Relaxed structures: Ta2AlC

The amount of Zr in Ta2AlC was varied, by putting it in place of one Ta atom in cells of 72, 32 and 8 atoms. In each cell the atoms and the lattice relaxed.

Ta2AlC (P63/mmc), relaxed in optB88-vdW (VASP):
{"group": "P6_3/mmc", "cell": {"a": 3.099, "c": 13.915}, "sites": [["Al", "2c", "1/3", "2/3", 0.25], ["C", "2a", 0, 0, 0], ["Ta", "4f", "1/3", "2/3", 0.5906]]}

Ta2AlC (P63/mmc), relaxed in SCAN (VASP):
{"group": "P6_3/mmc", "cell": {"a": 3.063, "c": 13.859}, "sites": [["Al", "2c", "1/3", "2/3", 0.25], ["C", "2a", 0, 0, 0], ["Ta", "4f", "1/3", "2/3", 0.5902]]}

Zr substituting for Ta in Ta2AlC (P63/mmc), 2.78% Zr, relaxed in r2SCAN (our DFT code):
{"group": "P3m1", "cell": {"a": 9.243, "c": 13.957}, "sites": [["Al", "1a", 0, 0, 0.2497], ["Al", "1b", "1/3", "2/3", 0.2498], ["Al", "1c", "2/3", "1/3", 0.2492], ["Al", "3d", 0.1094, 0.5547, 0.7504], ["Al", "3d", 0.1161, 0.2322, 0.7522], ["Al", "3d", 0.4414, 0.2207, 0.7499], ["Al", "6e", 0.0004, 0.3333, 0.2498], ["C", "3d", 0.2216, 0.1108, 0.9997], ["C", "3d", 0.2223, 0.4446, 0.0004], ["C", "3d", 0.2224, 0.4448, 0.4998], ["C", "3d", 0.2257, 0.1129, 0.4988], ["C", "3d", 0.5558, 0.1117, 0.0007], ["C", "3d", 0.5559, 0.1117, 0.4989], ["Ta", "1a", 0, 0, 0.908], ["Ta", "1b", "1/3", "2/3", 0.5904], ["Ta", "1b", "1/3", "2/3", 0.9103], ["Ta", "1c", "2/3", "1/3", 0.5899], ["Ta", "1c", "2/3", "1/3", 0.91], ["Ta", "3d", 0.1109, 0.2218, 0.41], ["Ta", "3d", 0.1109, 0.2218, 0.0897], ["Ta", "3d", 0.1113, 0.5556, 0.0902], ["Ta", "3d", 0.1116, 0.5558, 0.4096], ["Ta", "3d", 0.4442, 0.2221, 0.0901], ["Ta", "3d", 0.4454, 0.2227, 0.4089], ["Ta", "6e", 0.3341, 0.0002, 0.9111], ["Ta", "6e", 0.3351, 0.0006, 0.5891], ["Zr", "1a", 0, 0, 0.5956]]}

Zr substituting for Ta in Ta2AlC (P63/mmc), 2.78% Zr, relaxed in PBEsol (our DFT code):
{"group": "P3m1", "cell": {"a": 9.218, "c": 13.879}, "sites": [["Al", "1a", 0, 0, 0.2497], ["Al", "1b", "1/3", "2/3", 0.2498], ["Al", "1c", "2/3", "1/3", 0.2492], ["Al", "3d", 0.1098, 0.5549, 0.7504], ["Al", "3d", 0.1155, 0.231, 0.7521], ["Al", "3d", 0.442, 0.221, 0.7499], ["Al", "6e", 0.0004, 0.3333, 0.2498], ["C", "3d", 0.2217, 0.1108, 0.9998], ["C", "3d", 0.2223, 0.4446, 0.0004], ["C", "3d", 0.2224, 0.4447, 0.4998], ["C", "3d", 0.2254, 0.1127, 0.4989], ["C", "3d", 0.5558, 0.1116, 0.0006], ["C", "3d", 0.5559, 0.1117, 0.4989], ["Ta", "1a", 0, 0, 0.9087], ["Ta", "1b", "1/3", "2/3", 0.5899], ["Ta", "1b", "1/3", "2/3", 0.9108], ["Ta", "1c", "2/3", "1/3", 0.5893], ["Ta", "1c", "2/3", "1/3", 0.9105], ["Ta", "3d", 0.1109, 0.2218, 0.4103], ["Ta", "3d", 0.1109, 0.2219, 0.0894], ["Ta", "3d", 0.1112, 0.5556, 0.0898], ["Ta", "3d", 0.1115, 0.5558, 0.41], ["Ta", "3d", 0.4442, 0.2221, 0.0897], ["Ta", "3d", 0.4454, 0.2227, 0.4092], ["Ta", "6e", 0.334, 0.0001, 0.9113], ["Ta", "6e", 0.335, 0.0005, 0.5888], ["Zr", "1a", 0, 0, 0.5949]]}

Zr substituting for Ta in Ta2AlC (P63/mmc), 2.78% Zr, relaxed in HSE06 (our DFT code):
{"group": "P3m1", "cell": {"a": 9.241, "c": 13.909}, "sites": [["Al", "1a", 0, 0, 0.2496], ["Al", "1b", "1/3", "2/3", 0.2498], ["Al", "1c", "2/3", "1/3", 0.2492], ["Al", "3d", 0.1096, 0.5548, 0.7504], ["Al", "3d", 0.1155, 0.2309, 0.7522], ["Al", "3d", 0.4417, 0.2208, 0.7499], ["Al", "6e", 0.0004, 0.3334, 0.2497], ["C", "3d", 0.2217, 0.1109, 0.9998], ["C", "3d", 0.2223, 0.4446, 0.0004], ["C", "3d", 0.2224, 0.4447, 0.4998], ["C", "3d", 0.2255, 0.1127, 0.4989], ["C", "3d", 0.5558, 0.1116, 0.0006], ["C", "3d", 0.5558, 0.1116, 0.499], ["Ta", "1a", 0, 0, 0.9087], ["Ta", "1b", "1/3", "2/3", 0.59], ["Ta", "1b", "1/3", "2/3", 0.9108], ["Ta", "1c", "2/3", "1/3", 0.5895], ["Ta", "1c", "2/3", "1/3", 0.9105], ["Ta", "3d", 0.1109, 0.2218, 0.4103], ["Ta", "3d", 0.1109, 0.2219, 0.0893], ["Ta", "3d", 0.1112, 0.5556, 0.0897], ["Ta", "3d", 0.1116, 0.5558, 0.4101], ["Ta", "3d", 0.4442, 0.2221, 0.0896], ["Ta", "3d", 0.4455, 0.2227, 0.4093], ["Ta", "6e", 0.334, 0.0001, 0.9114], ["Ta", "6e", 0.3349, 0.0006, 0.5887], ["Zr", "1a", 0, 0, 0.5948]]}

Zr substituting for Ta in Ta2AlC (P63/mmc), 6.25% Zr, relaxed in r2SCAN (our DFT code):
{"group": "P3m1", "cell": {"a": 6.173, "c": 13.983}, "sites": [["Al", "1a", 0, 0, 0.2496], ["Al", "1c", "2/3", "1/3", 0.7496], ["Al", "3d", 0.002, 0.501, 0.2493], ["Al", "3d", 0.1718, 0.3437, 0.7527], ["C", "1b", "1/3", "2/3", 0.0007], ["C", "1b", "1/3", "2/3", 0.4994], ["C", "3d", 0.3326, 0.1663, 0.0006], ["C", "3d", 0.3376, 0.1688, 0.4976], ["Ta", "1a", 0, 0, 0.9092], ["Ta", "1c", "2/3", "1/3", 0.0905], ["Ta", "1c", "2/3", "1/3", 0.4072], ["Ta", "3d", 0.1665, 0.333, 0.09], ["Ta", "3d", 0.1666, 0.3332, 0.4093], ["Ta", "3d", 0.5004, 0.0007, 0.9119], ["Ta", "3d", 0.5007, 0.0015, 0.5885], ["Zr", "1a", 0, 0, 0.5943]]}

Zr substituting for Ta in Ta2AlC (P63/mmc), 6.25% Zr, relaxed in PBEsol (our DFT code):
{"group": "P3m1", "cell": {"a": 6.155, "c": 13.908}, "sites": [["Al", "1a", 0, 0, 0.2496], ["Al", "1c", "2/3", "1/3", 0.7496], ["Al", "3d", 0.0017, 0.5009, 0.2493], ["Al", "3d", 0.1712, 0.3425, 0.7525], ["C", "1b", "1/3", "2/3", 0.0007], ["C", "1b", "1/3", "2/3", 0.4994], ["C", "3d", 0.3326, 0.1663, 0.0006], ["C", "3d", 0.3372, 0.1686, 0.4978], ["Ta", "1a", 0, 0, 0.9098], ["Ta", "1c", "2/3", "1/3", 0.0901], ["Ta", "1c", "2/3", "1/3", 0.4076], ["Ta", "3d", 0.1665, 0.333, 0.0896], ["Ta", "3d", 0.1666, 0.3332, 0.4096], ["Ta", "3d", 0.5003, 0.0006, 0.9122], ["Ta", "3d", 0.5007, 0.0014, 0.5882], ["Zr", "1a", 0, 0, 0.5938]]}

Zr substituting for Ta in Ta2AlC (P63/mmc), 6.25% Zr, relaxed in HSE06 (our DFT code):
{"group": "P3m1", "cell": {"a": 6.17, "c": 13.941}, "sites": [["Al", "1a", 0, 0, 0.2496], ["Al", "1c", "2/3", "1/3", 0.7496], ["Al", "3d", 0.0018, 0.5009, 0.2492], ["Al", "3d", 0.1712, 0.3423, 0.7526], ["C", "1b", "1/3", "2/3", 0.0006], ["C", "1b", "1/3", "2/3", 0.4995], ["C", "3d", 0.3327, 0.1663, 0.0006], ["C", "3d", 0.3373, 0.1686, 0.4978], ["Ta", "1a", 0, 0, 0.9097], ["Ta", "1c", "2/3", "1/3", 0.09], ["Ta", "1c", "2/3", "1/3", 0.4077], ["Ta", "3d", 0.1665, 0.333, 0.0895], ["Ta", "3d", 0.1667, 0.3333, 0.4097], ["Ta", "3d", 0.5003, 0.0006, 0.9123], ["Ta", "3d", 0.5008, 0.0016, 0.5882], ["Zr", "1a", 0, 0, 0.5936]]}

Zr substituting for Ta in Ta2AlC (P63/mmc), 25% Zr, relaxed in r2SCAN (our DFT code):
8
Lattice="3.1231 0 0 -1.5615 2.7047 0 0 0 14.1259" pbc="T T T"
C 0 0 0.047
Ta 1.562 0.902 1.292
Al 0 1.803 3.5
Ta 1.562 0.902 5.722
C 0 0 6.927
Zr 0 1.803 8.308
Al 1.562 0.902 10.709
Ta 0 1.803 12.937

Zr substituting for Ta in Ta2AlC (P63/mmc), 25% Zr, relaxed in PBEsol (our DFT code):
8
Lattice="3.1103 0 0 -1.5552 2.6936 0 0 0 14.0549" pbc="T T T"
C 0 0 0.045
Ta 1.555 0.898 1.277
Al 0 1.796 3.482
Ta 1.555 0.898 5.699
C 0 0 6.901
Zr 0 1.796 8.261
Al 1.555 0.898 10.649
Ta 0 1.796 12.877

Zr substituting for Ta in Ta2AlC (P63/mmc), 25% Zr, relaxed in optB88-vdW (VASP):
8
Lattice="3.1445 0 0 -1.5723 2.7233 0 0 0 14.1015" pbc="T T T"
C 0 0 0.045
Ta 1.572 0.908 1.292
Al 0 1.816 3.494
Ta 1.572 0.908 5.709
C 0 0 6.922
Zr 0 1.816 8.298
Al 1.572 0.908 10.686
Ta 0 1.816 12.909

Zr substituting for Ta in Ta2AlC (P63/mmc), 25% Zr, relaxed in SCAN (VASP):
8
Lattice="3.1125 0 0 -1.5563 2.6955 0 0 0 14.0604" pbc="T T T"
C 0 0 0.05
Ta 1.556 0.899 1.286
Al 0 1.797 3.481
Ta 1.556 0.899 5.69
C 0 0 6.885
Zr 0 1.797 8.269
Al 1.556 0.899 10.669
Ta 0 1.797 12.881

Zr substituting for Ta in Ta2AlC (P63/mmc), 25% Zr, relaxed in HSE06 (our DFT code):
8
Lattice="3.1201 0 0 -1.5601 2.7021 0 0 0 14.0837" pbc="T T T"
C 0 0 0.044
Ta 1.56 0.901 1.278
Al 0 1.801 3.488
Ta 1.56 0.901 5.713
C 0 0 6.918
Zr 0 1.801 8.276
Al 1.56 0.901 10.674
Ta 0 1.801 12.902
